Monoclinic Co8CuIrAl10 from first principles

This crystal was built from Co4CuAl5 (R-3m; itself made from CoAl by substitution) by replacing 50% of the Cu by Ir in an ordered pattern.

How was it computed?
VASP relaxed the cell in r2SCAN, with PBE PAW potentials (Al, Co, Cu, Ir), a 500 eV cutoff, Gaussian smearing of 0.1 eV. A copy was also relaxed with PBEsol (VASP).

Computing times, on virtual CPUs of a shared Intel Xeon server
Method | k-points | One run
r2SCAN (VASP) | 8×5×4 | not given
r2SCAN (GPAW) | 8×5×4 | 9.2 min on 8 CPUs
PBEsol (VASP) | 8×5×4 | not given
MS1 (VASP) | 8×5×4 | not given
One run is the wall time to compute the 20-atom cell from scratch, at fixed geometry with those k-points, plus any analysis of its bands, orbitals and charges, which differs between methods.

The properties listed below are for a state with no moment on Co. The density of states is a broadened average over interpolated bands, and can be 20% or more from the value at the Fermi level itself.

What does the calculation predict?
Property | Method and value
Formation energy (eV/atom) | r2SCAN gives −0.571, PBEsol gives −0.609
Volume per atom (Å³) | r2SCAN gives 11.65, PBEsol gives 11.66
Density of states within 0.4 eV of E_F (states/eV per atom) | r2SCAN gives 0.41, PBEsol gives 0.48

It has no band gap in r2SCAN, and the states at the Fermi level are mainly Co d.

What is known of its stability?
At 0 K, the machine-learned potential SevenNet-l3i5 finds no imaginary vibration in a supercell of 40 atoms.

Where are the atoms?
{"space_group": "P2/m (No. 10)", "abc_angstrom": [6.976, 4.045, 8.596], "angles": [90, 106.14, 90], "sites": [["Al", "2n", 0.294, 0.5, 0.3907], ["Al", "2m", 0.1971, 0, 0.6043], ["Al", "2n", 0.0998, 0.5, 0.8038], ["Al", "2m", 0.3975, 0, 0.1923], ["Al", "1a", 0, 0, 0], ["Al", "1e", 0.5, 0.5, 0], ["Co", "2m", 0.0999, 0, 0.2943], ["Co", "2n", 0.5998, 0.5, 0.2973], ["Co", "2n", 0.1993, 0.5, 0.0958], ["Co", "2m", 0.7011, 0, 0.1017], ["Ir", "1g", 0.5, 0, 0.5], ["Cu", "1f", 0, 0.5, 0.5]]}